Relaxed structures: W2Mo2S3Se5

Biaxial strain was applied to W2Mo2S3Se5 in the (100) plane. Positive strain is tensile. Indices refer to the conventional cell of the ordered crystal (Cm). The atoms and the rest of the lattice relaxed, so that the only stress is the imposed one.

W2Mo2S3Se5 (Cm), relaxed in r2SCAN+D3(BJ) (VASP):
{"group": "Cm", "cell": {"a": 26.194, "b": 3.25, "c": 5.63, "beta": 102.39}, "sites": [["Mo", "2a", 0.1279, 0, 0.4606], ["Mo", "2a", 0.3752, 0, 0.0395], ["S", "2a", 0.1874, 0.5, 0.3537], ["S", "2a", 0.1874, 0, 0.8549], ["S", "2a", 0.4345, 0, 0.7668], ["Se", "2a", 0.062, 0.5, 0.2284], ["Se", "2a", 0.0621, 0, 0.7298], ["Se", "2a", 0.3088, 0, 0.6417], ["Se", "2a", 0.31, 0.5, 0.1437], ["Se", "2a", 0.4409, 0.5, 0.274], ["W", "2a", 0.1283, 0.5, 0.9631], ["W", "2a", 0.3753, 0.5, 0.5439]]}

W2Mo2S3Se5 (Cm), relaxed in PBE+D3(BJ) (VASP):
{"group": "Cm", "cell": {"a": 25.652, "b": 3.23, "c": 5.594, "beta": 102.58}, "sites": [["Mo", "2a", 0.128, 0, 0.4608], ["Mo", "2a", 0.3754, 0, 0.0396], ["S", "2a", 0.1892, 0.5, 0.356], ["S", "2a", 0.1894, 0, 0.8562], ["S", "2a", 0.4366, 0, 0.7696], ["Se", "2a", 0.0599, 0, 0.7273], ["Se", "2a", 0.0599, 0.5, 0.2264], ["Se", "2a", 0.3067, 0, 0.64], ["Se", "2a", 0.3079, 0.5, 0.1413], ["Se", "2a", 0.4431, 0.5, 0.2757], ["W", "2a", 0.1285, 0.5, 0.9628], ["W", "2a", 0.3755, 0.5, 0.5443]]}

W2Mo2S3Se5 (Cm), -1% biaxial strain in the (100) plane, relaxed in r2SCAN+D3(BJ) (VASP):
{"group": "Cm", "cell": {"a": 26.287, "b": 3.218, "c": 5.573, "beta": 102.22}, "sites": [["Mo", "2a", 0.128, 0, 0.4606], ["Mo", "2a", 0.3752, 0, 0.0398], ["S", "2a", 0.1876, 0.5, 0.354], ["S", "2a", 0.1876, 0, 0.8548], ["S", "2a", 0.4347, 0, 0.7672], ["Se", "2a", 0.0619, 0.5, 0.2283], ["Se", "2a", 0.0619, 0, 0.7294], ["Se", "2a", 0.3087, 0, 0.6418], ["Se", "2a", 0.3097, 0.5, 0.1433], ["Se", "2a", 0.441, 0.5, 0.2741], ["W", "2a", 0.1283, 0.5, 0.9629], ["W", "2a", 0.3753, 0.5, 0.5437]]}

W2Mo2S3Se5 (Cm), -1% biaxial strain in the (100) plane, relaxed in PBE+D3(BJ) (VASP):
{"group": "Cm", "cell": {"a": 25.733, "b": 3.198, "c": 5.538, "beta": 102.41}, "sites": [["Mo", "2a", 0.1281, 0, 0.4609], ["Mo", "2a", 0.3753, 0, 0.0399], ["S", "2a", 0.1895, 0.5, 0.3564], ["S", "2a", 0.1896, 0, 0.8563], ["S", "2a", 0.4368, 0, 0.7699], ["Se", "2a", 0.0596, 0, 0.727], ["Se", "2a", 0.0597, 0.5, 0.2263], ["Se", "2a", 0.3065, 0, 0.6399], ["Se", "2a", 0.3076, 0.5, 0.1409], ["Se", "2a", 0.4433, 0.5, 0.2758], ["W", "2a", 0.1285, 0.5, 0.9628], ["W", "2a", 0.3755, 0.5, 0.5441]]}

W2Mo2S3Se5 (Cm), +1% biaxial strain in the (100) plane, relaxed in r2SCAN+D3(BJ) (VASP):
{"group": "Cm", "cell": {"a": 26.104, "b": 3.283, "c": 5.686, "beta": 102.56}, "sites": [["Mo", "2a", 0.1279, 0, 0.4604], ["Mo", "2a", 0.3753, 0, 0.0394], ["S", "2a", 0.1873, 0.5, 0.3532], ["S", "2a", 0.1873, 0, 0.8549], ["S", "2a", 0.4344, 0, 0.7666], ["Se", "2a", 0.0621, 0.5, 0.2283], ["Se", "2a", 0.0623, 0, 0.7301], ["Se", "2a", 0.309, 0, 0.6417], ["Se", "2a", 0.3102, 0.5, 0.1442], ["Se", "2a", 0.4407, 0.5, 0.274], ["W", "2a", 0.1283, 0.5, 0.9631], ["W", "2a", 0.3753, 0.5, 0.5442]]}

W2Mo2S3Se5 (Cm), +1% biaxial strain in the (100) plane, relaxed in PBE+D3(BJ) (VASP):
{"group": "Cm", "cell": {"a": 25.575, "b": 3.263, "c": 5.65, "beta": 102.74}, "sites": [["Mo", "2a", 0.128, 0, 0.4607], ["Mo", "2a", 0.3754, 0, 0.0394], ["S", "2a", 0.189, 0.5, 0.3555], ["S", "2a", 0.1891, 0, 0.8562], ["S", "2a", 0.4364, 0, 0.7692], ["Se", "2a", 0.0601, 0, 0.7276], ["Se", "2a", 0.0601, 0.5, 0.2265], ["Se", "2a", 0.3069, 0, 0.64], ["Se", "2a", 0.3082, 0.5, 0.1418], ["Se", "2a", 0.4428, 0.5, 0.2756], ["W", "2a", 0.1284, 0.5, 0.9629], ["W", "2a", 0.3755, 0.5, 0.5446]]}

W2Mo2S3Se5 (Cm), +2% biaxial strain in the (100) plane, relaxed in r2SCAN+D3(BJ) (VASP):
{"group": "Cm", "cell": {"a": 26.019, "b": 3.315, "c": 5.742, "beta": 102.73}, "sites": [["Mo", "2a", 0.1279, 0, 0.4603], ["Mo", "2a", 0.3753, 0, 0.0392], ["S", "2a", 0.1871, 0, 0.855], ["S", "2a", 0.1871, 0.5, 0.3528], ["S", "2a", 0.4342, 0, 0.7662], ["Se", "2a", 0.0623, 0.5, 0.2283], ["Se", "2a", 0.0624, 0, 0.7304], ["Se", "2a", 0.3091, 0, 0.6417], ["Se", "2a", 0.3104, 0.5, 0.1446], ["Se", "2a", 0.4405, 0.5, 0.274], ["W", "2a", 0.1283, 0.5, 0.9632], ["W", "2a", 0.3753, 0.5, 0.5444]]}

W2Mo2S3Se5 (Cm), +2% biaxial strain in the (100) plane, relaxed in PBE+D3(BJ) (VASP):
{"group": "Cm", "cell": {"a": 25.498, "b": 3.295, "c": 5.706, "beta": 102.91}, "sites": [["Mo", "2a", 0.128, 0, 0.4605], ["Mo", "2a", 0.3754, 0, 0.0393], ["S", "2a", 0.1888, 0.5, 0.355], ["S", "2a", 0.1889, 0, 0.8561], ["S", "2a", 0.4362, 0, 0.7689], ["Se", "2a", 0.0603, 0.5, 0.2265], ["Se", "2a", 0.0603, 0, 0.7279], ["Se", "2a", 0.3071, 0, 0.6401], ["Se", "2a", 0.3085, 0.5, 0.1424], ["Se", "2a", 0.4426, 0.5, 0.2756], ["W", "2a", 0.1284, 0.5, 0.9629], ["W", "2a", 0.3756, 0.5, 0.5449]]}

W2Mo2S3Se5 (Cm), +2% biaxial strain in the (100) plane, other dimensions held, relaxed in r2SCAN+D3(BJ) (VASP):
{"group": "Cm", "cell": {"a": 26.22, "b": 3.315, "c": 5.742, "beta": 102.63}, "sites": [["Mo", "2a", 0.1279, 0, 0.461], ["Mo", "2a", 0.3753, 0, 0.0384], ["S", "2a", 0.1866, 0, 0.8553], ["S", "2a", 0.1866, 0.5, 0.3532], ["S", "2a", 0.4337, 0, 0.7649], ["Se", "2a", 0.0628, 0.5, 0.2296], ["Se", "2a", 0.0629, 0, 0.7316], ["Se", "2a", 0.3096, 0, 0.6414], ["Se", "2a", 0.3109, 0.5, 0.1442], ["Se", "2a", 0.44, 0.5, 0.2728], ["W", "2a", 0.1283, 0.5, 0.9641], ["W", "2a", 0.3753, 0.5, 0.5435]]}

W2Mo2S3Se5 (Cm), +2% biaxial strain in the (100) plane, other dimensions held, relaxed in PBE+D3(BJ) (VASP):
{"group": "Cm", "cell": {"a": 25.677, "b": 3.295, "c": 5.706, "beta": 102.82}, "sites": [["Mo", "2a", 0.128, 0, 0.4605], ["Mo", "2a", 0.3754, 0, 0.0393], ["S", "2a", 0.1884, 0.5, 0.3546], ["S", "2a", 0.1885, 0, 0.8557], ["S", "2a", 0.4358, 0, 0.7684], ["Se", "2a", 0.0607, 0.5, 0.227], ["Se", "2a", 0.0607, 0, 0.7282], ["Se", "2a", 0.3076, 0, 0.6406], ["Se", "2a", 0.3089, 0.5, 0.1427], ["Se", "2a", 0.4422, 0.5, 0.2752], ["W", "2a", 0.1284, 0.5, 0.9629], ["W", "2a", 0.3755, 0.5, 0.5448]]}
